Relaxed structures: BaAg3Ga

In BaAg3Ga, every Ba atom was replaced by Ca, Sr or Eu. Each began in the structure of BaAg3Ga, and the atoms and the lattice relaxed within its symmetry.

BaAg3Ga (I4mm), relaxed in PBEsol (our DFT code):
{"group": "I4mm", "cell": {"a": 4.791, "c": 10.087}, "sites": [["Ag", "2a", 0, 0, 0.6178], ["Ag", "4b", 0, 0.5, 0.2595], ["Ba", "2a", 0, 0, 0.0034], ["Ga", "2a", 0, 0, 0.3613]]}

BaAg3Ga (I4mm), relaxed in PBEsol+U (VASP):
{"group": "I4mm", "cell": {"a": 4.791, "c": 10.078}, "sites": [["Ag", "2a", 0, 0, 0.618], ["Ag", "4b", 0, 0.5, 0.2594], ["Ba", "2a", 0, 0, 0.0034], ["Ga", "2a", 0, 0, 0.3613]]}

BaAg3Ga (I4mm), relaxed in r2SCAN-L (VASP):
{"group": "I4mm", "cell": {"a": 4.911, "c": 10.165}, "sites": [["Ag", "2a", 0, 0, 0.6179], ["Ag", "4b", 0, 0.5, 0.2606], ["Ba", "2a", 0, 0, 0.0028], ["Ga", "2a", 0, 0, 0.3597]]}

CaAg3Ga (I4mm), relaxed in PBEsol+U (VASP):
{"group": "I4mm", "cell": {"a": 4.126, "c": 11.902}, "sites": [["Ag", "2a", 0, 0, 0.6006], ["Ag", "4b", 0, 0.5, 0.2562], ["Ca", "2a", 0, 0, 0.9986], ["Ga", "2a", 0, 0, 0.3899]]}

CaAg3Ga (I4mm), relaxed in r2SCAN-L (VASP):
{"group": "I4mm", "cell": {"a": 4.2, "c": 12.074}, "sites": [["Ag", "2a", 0, 0, 0.6012], ["Ag", "4b", 0, 0.5, 0.2572], ["Ca", "2a", 0, 0, 0.9957], ["Ga", "2a", 0, 0, 0.3903]]}

CaAg3Ga (I4mm), relaxed in HSE06 (our DFT code):
{"group": "I4mm", "cell": {"a": 4.238, "c": 12.019}, "sites": [["Ag", "2a", 0, 0, 0.601], ["Ag", "4b", 0, 0.5, 0.2572], ["Ca", "2a", 0, 0, 0.9972], ["Ga", "2a", 0, 0, 0.3888]]}

SrAg3Ga (I4mm), relaxed in PBEsol+U (VASP):
{"group": "I4mm", "cell": {"a": 4.68, "c": 10.034}, "sites": [["Ag", "2a", 0, 0, 0.6153], ["Ag", "4b", 0, 0.5, 0.2587], ["Ga", "2a", 0, 0, 0.365], ["Sr", "2a", 0, 0, 0.0038]]}

SrAg3Ga (I4mm), relaxed in r2SCAN-L (VASP):
{"group": "I4mm", "cell": {"a": 4.795, "c": 10.035}, "sites": [["Ag", "2a", 0, 0, 0.6163], ["Ag", "4b", 0, 0.5, 0.2599], ["Ga", "2a", 0, 0, 0.3619], ["Sr", "2a", 0, 0, 0.0036]]}

SrAg3Ga (I4mm), relaxed in HSE06 (our DFT code):
{"group": "I4mm", "cell": {"a": 4.886, "c": 9.799}, "sites": [["Ag", "2a", 0, 0, 0.6183], ["Ag", "4b", 0, 0.5, 0.2623], ["Ga", "2a", 0, 0, 0.3551], ["Sr", "2a", 0, 0, 0.0036]]}

EuAg3Ga (I4mm), spin-polarized, relaxed in PBEsol+U (VASP):
{"group": "I4mm", "cell": {"a": 4.245, "c": 11.729}, "sites": [["Ag", "2a", 0, 0, 0.6036], ["Ag", "4b", 0, 0.5, 0.2564], ["Eu", "2a", 0, 0, 0.9995], ["Ga", "2a", 0, 0, 0.3855]]}

EuAg3Ga (I4mm), spin-polarized, relaxed in r2SCAN (our DFT code):
{"group": "I4mm", "cell": {"a": 4.276, "c": 11.822}, "sites": [["Ag", "2a", 0, 0, 0.6039], ["Ag", "4b", 0, 0.5, 0.2571], ["Eu", "2a", 0, 0, 0.9973], ["Ga", "2a", 0, 0, 0.3861]]}

EuAg3Ga (I4mm), spin-polarized, relaxed in HSE06 (our DFT code) (doubtful: it relaxed to a cell whose proportions differ from the given one's by over 8%):
{"group": "I4mm", "cell": {"a": 4.506, "c": 11.283}, "sites": [["Ag", "2a", 0, 0, 0.6075], ["Ag", "4b", 0, 0.5, 0.2584], ["Eu", "2a", 0, 0, 0.9983], ["Ga", "2a", 0, 0, 0.3788]]}

CaAg3Ga (I4mm), held on the lattice of BaAg3Ga, relaxed in PBEsol (our DFT code):
{"group": "I4mm", "cell": {"a": 4.791, "c": 10.087}, "sites": [["Ag", "2a", 0, 0, 0.6162], ["Ag", "4b", 0, 0.5, 0.2593], ["Ca", "2a", 0, 0, 0.0036], ["Ga", "2a", 0, 0, 0.3631]]}

CaAg3Ga (I4mm), held on the lattice of BaAg3Ga, relaxed in PBEsol+U (VASP):
{"group": "I4mm", "cell": {"a": 4.791, "c": 10.078}, "sites": [["Ag", "2a", 0, 0, 0.6165], ["Ag", "4b", 0, 0.5, 0.2592], ["Ca", "2a", 0, 0, 0.0036], ["Ga", "2a", 0, 0, 0.3631]]}

CaAg3Ga (I4mm), held on the lattice of BaAg3Ga, relaxed in r2SCAN (our DFT code):
{"group": "I4mm", "cell": {"a": 4.894, "c": 10.064}, "sites": [["Ag", "2a", 0, 0, 0.6174], ["Ag", "4b", 0, 0.5, 0.2607], ["Ca", "2a", 0, 0, 0.0033], ["Ga", "2a", 0, 0, 0.3594]]}

CaAg3Ga (I4mm), held on the lattice of BaAg3Ga, relaxed in r2SCAN-L (VASP):
{"group": "I4mm", "cell": {"a": 4.91, "c": 10.168}, "sites": [["Ag", "2a", 0, 0, 0.6167], ["Ag", "4b", 0, 0.5, 0.2604], ["Ca", "2a", 0, 0, 0.0029], ["Ga", "2a", 0, 0, 0.3612]]}

CaAg3Ga (I4mm), held on the lattice of BaAg3Ga, relaxed in HSE06 (our DFT code):
{"group": "I4mm", "cell": {"a": 4.969, "c": 10.047}, "sites": [["Ag", "2a", 0, 0, 0.617], ["Ag", "4b", 0, 0.5, 0.2627], ["Ca", "2a", 0, 0, 0.004], ["Ga", "2a", 0, 0, 0.3551]]}
